Orthorhombic CuCd2GaTe4 from first principles

CuCd2GaTe4 was built from AgCd2GaSe4 (Pmn21) by replacing Ag by Cu, then replacing Se by Te.

How was it computed?
The geometry is from r2SCAN (VASP, 500 eV cutoff) under symmetry constraints. Single-point runs followed with G0W0@r2SCAN (VASP).

Computing times, on virtual CPUs of a shared Intel Xeon server
Method | k-points | One run
r2SCAN (VASP) | 3×4×4 | 5.2 min on 12 CPUs
mBJ (VASP) | 3×4×4 | 27 min on 6 CPUs
M11 (VASP) | 2×2×2 | 10 min on 16 CPUs
HSE06 (VASP) | 2×2×2 | 4.8 min on 16 CPUs
G0W0@r2SCAN (VASP) | 2×2×2 | 65 min on 16 CPUs
evGW@r2SCAN (VASP) | 1×2×2 | 69 min on 16 CPUs
One run is the wall time to compute the 16-atom cell from scratch, at fixed geometry with those k-points, plus any analysis of its bands, orbitals and charges, which differs between methods.

The G0W0@r2SCAN gap is rough, as its basis and k-mesh aren't fully converged. Spin-orbit coupling is left out of the properties listed below, though the crystal holds Te. Optical values are for the mean permittivity over polarisations, from direct transitions, broadened by 0.1 eV or more, and lack excitons, local fields and phonons. They have a k-mesh of their own (4×6×6), which can leave them a few per cent off. For G0W0@r2SCAN they come from the transitions of r2SCAN, all moved by the difference between the direct gaps, which can jump by a few tenths of an eV where that gap changes its k-point or its bands. The onset of absorption is not the band gap. In tests on known crystals, it was typically 23% too low in PBEsol and 8% too low in r2SCAN.

Where are the atoms?
The crystal is orthorhombic (Pmn21). Its primitive cell in POSCAR format:
CuCd2GaTe4
1.0
8.8178 0 0
0 7.7288 0
0 0 7.3152
Ga Te Cu Cd
2 8 2 4
Direct
0 0.167 0.5009
0.5 0.833 0.0009
0 0.855 0.3537
0.5 0.145 0.8537
0 0.1478 0.8619
0.5 0.8522 0.3619
0.2547 0.32 0.3925
0.2453 0.68 0.8925
0.7453 0.32 0.3925
0.7547 0.68 0.8925
0 0.8402 0.9993
0.5 0.1598 0.4993
0.2479 0.6722 0.5043
0.2521 0.3278 0.0043
0.7521 0.6722 0.5043
0.7479 0.3278 0.0043

What does the calculation predict?
Band gap (eV): r2SCAN gives 0.82, G0W0@r2SCAN gives 1.26
Formation energy (eV/atom): r2SCAN gives −0.433
Volume per atom (Å³): r2SCAN gives 31.16
Onset of strong absorption (10 per μm), in eV: r2SCAN gives 1.94, G0W0@r2SCAN gives 2.30

In r2SCAN the gap is direct; the valence edge is mainly Te p and Cu d. evGW@r2SCAN tends to overestimate gaps. The self-consistent evGW@r2SCAN in the program VASP gives a band gap of 1.32 eV. M11 typically makes a semiconductor's gap 4.2 eV too wide. The hybrid M11 in the program VASP disagrees on the band gap, giving 5.71 eV. LDA in the program Quantum ESPRESSO disagrees on the band gap, giving 0.21 eV. rMGGAC in the program VASP has no result, as it failed a test of convergence.

What is known of its stability?
At 0 K, the machine-learned potential PET-OMat-S finds no imaginary vibration at the zone centre.